Computed properties of Hf2Ti3Ga2C3 (R3m)

Hf2Ti3Ga2C3 was derived from Hf2Ti3Al2C3 (R3m; itself made from Ti5Al2C3 by substitution) by replacing Al by Ga.

PBE: plane-wave DFT (VASP), gave the structure
SevenNet-0: machine-learned potential, relaxed for itself

Computing times, on virtual CPUs of a shared server
Method | k-points | One run
PBE (VASP) | 10×10×10 | 3.4 min on 8 CPUs
SevenNet-0 | n/a | under 1 s on 1 CPU
One run is the wall time to compute the 10-atom cell from scratch, at fixed geometry with those k-points, plus any analysis of its bands, orbitals and charges, which differs between methods.

The density of states is a broadened average over interpolated bands, and can be 20% or more from the value at the Fermi level itself. The formation energy's elemental references include diamond-cubic C.

Formation energy (eV/atom): PBE gives −0.824, SevenNet-0 gives −0.848
Volume per atom (Å³): PBE gives 14.23, SevenNet-0 gives 14.23
Bulk modulus (GPa): SevenNet-0 gives 138
Density of states at E_F (states/eV per atom): PBE gives 0.30

It has no band gap in PBE, and the states at the Fermi level are mainly Ti d and Hf d.

At 0 K, SevenNet-0 finds no imaginary vibration in a supercell of 40 atoms.

data_Hf2Ti3Ga2C3
_symmetry_space_group_name_H-M 'R3m'
_symmetry_Int_Tables_number 160
_cell_length_a 3.183
_cell_length_b 3.183
_cell_length_c 48.637
_cell_angle_alpha 90
_cell_angle_beta 90
_cell_angle_gamma 120
loop_
_atom_site_label
_atom_site_fract_x
_atom_site_fract_y
_atom_site_fract_z
C1 0 0 0.1396
C2 0 0 0.8643
C3 0 0 0.9989
Ga1 0 0 0.3999
Ga2 0 0 0.5976
Ti1 0 0 0.219
Ti2 0 0 0.3092
Ti3 0 0 0.6885
Hf1 0 0 0.5016
Hf2 0 0 0.7813